HfZr2S2Te4 (Cm)

This crystal was modelled from HfZr2Se2Te4 (Cm; itself made from ZrTe2 by substitution) by replacing Se by S.

Method
Structure relaxed by r2SCAN+D3(BJ) in the program VASP. Relaxed separately: rev-vdW-DF2 (VASP) and optPBE-vdW (VASP).

Computing times, on virtual CPUs of a shared Intel Xeon server
Method | k-points | One run
r2SCAN+D3(BJ) (VASP) | 8×5×8 | not given
r2SCAN+D3(BJ) (GPAW) | 8×5×8 | 12 min on 8 CPUs
rev-vdW-DF2 (VASP) | 8×5×8 | not given
optPBE-vdW (VASP) | 8×5×8 | not given
LAK (VASP) | 8×5×8 | not given
HSE06+D3(BJ) (VASP) | 8×6×8 | not given
One run is the wall time to compute the 9-atom cell from scratch, at fixed geometry with those k-points, plus any analysis of its bands, orbitals and charges, which differs between methods. HSE06+D3(BJ) (VASP) takes its exact exchange from every second k-point along each axis.

The formation energy's elemental references include the S8 molecule. optPBE-vdW is a nonlocal van der Waals functional whose exchange was fitted to molecular dimers. The density of states is a broadened average over interpolated bands, and can be 20% or more from the value at the Fermi level itself. The k-mesh alone can make changes of about 3% in the density of states, so its trend here is hardly resolved.

Structure
data_HfZr2S2Te4
_symmetry_space_group_name_H-M 'Cm'
_symmetry_Int_Tables_number 8
_cell_length_a 20.099
_cell_length_b 3.878
_cell_length_c 6.584
_cell_angle_alpha 90
_cell_angle_beta 91.14
_cell_angle_gamma 90
loop_
_atom_site_label
_atom_site_fract_x
_atom_site_fract_y
_atom_site_fract_z
S1 0.7734 0 0.7777
S2 0.1106 0 0.7866
Zr1 0.3288 0 0.9731
Zr2 0.6667 0 0.978
Te1 0.4447 0 0.7187
Te2 0.8904 0 0.2484
Te3 0.2236 0 0.2667
Te4 0.5575 0 0.265
Hf1 0.0042 0 0.9858

Properties
Property | Method and value
Formation energy (eV/atom) | r2SCAN+D3(BJ) gives −1.296, rev-vdW-DF2 gives −1.135, optPBE-vdW gives −1.159
Volume per atom (Å³) | r2SCAN+D3(BJ) gives 28.50, rev-vdW-DF2 gives 27.82, optPBE-vdW gives 29.64
Density of states within 0.4 eV of E_F (states/eV per atom) | r2SCAN+D3(BJ) gives 0.21, rev-vdW-DF2 gives 0.30, optPBE-vdW gives 0.28

It has no band gap in r2SCAN+D3(BJ), and the states at the Fermi level are mainly Zr d and Te p.